Computed properties of SbB2NAs2 (Imm2)

This crystal was derived from InGa2NAs2 (Imm2; itself made from GaAs by substitution) by replacing In by Sb, then replacing Ga by B.

Method
The geometry is from r2SCAN (VASP, 520 eV cutoff) under symmetry constraints. Single-point runs followed with the hybrid HSE06 (VASP). Values from PBEsol (VASP) and the machine-learned potential SevenNet-l3i5 follow a separate relaxation.

Computing times, on virtual CPUs of a shared Intel Xeon server
Method | k-points | One run
r2SCAN (VASP) | 11×11×11 | 5.1 min on 1 CPU
PBEsol (VASP) | 11×11×11 | 2.2 min on 1 CPU
HSE06 (VASP) | 10×10×10 | 23 min on 16 CPUs
SevenNet-l3i5 | n/a | under 1 s on 1 CPU
One run is the wall time to compute the 6-atom cell from scratch, at fixed geometry with those k-points, plus any analysis of its bands, orbitals and charges, which differs between methods. HSE06 (VASP) takes its exact exchange from every second k-point along each axis.

The cell's proportions changed by 50% as it relaxed. A machine-learned potential finds that this structure, once disturbed, distorts and gains at least 53 meV per atom. HSE06 tends to make a metal's bands too wide and its moments too large, so a GGA is often nearer to measurement. The density of states is a broadened average over interpolated bands, and can be 20% or more from the value at the Fermi level itself.

Structure
{"space_group": "Imm2 (No. 44)", "abc_angstrom": [2.878, 3.327, 19.106], "angles": [90, 90, 90], "sites": [["N", "2b", 0.5, 0, 0.2935], ["B", "2a", 0, 0, 0.9753], ["B", "2a", 0, 0, 0.3346], ["As", "2b", 0, 0.5, 0.4], ["As", "2b", 0, 0.5, 0.0385], ["Sb", "2a", 0, 0, 0.7081]]}

Properties
Property | Method and value
Formation energy (eV/atom) | r2SCAN gives 0.182, PBEsol gives 0.163, SevenNet-l3i5 gives 0.108
Volume per atom (Å³) | r2SCAN gives 15.25, PBEsol gives 14.82, SevenNet-l3i5 gives 15.07
Density of states at E_F (states/eV per atom) | r2SCAN gives 0.23, HSE06 gives 0.16, PBEsol gives 0.25

It has no band gap in r2SCAN. It has none in HSE06 either. GAM in the program VASP disagrees on the formation energy, giving 0.412 eV/atom.

Stability
At 0 K, SevenNet-l3i5 finds it unstable, with imaginary vibration at the zone centre (down to 85i cm⁻¹). In r2SCAN it is unstable against its elements.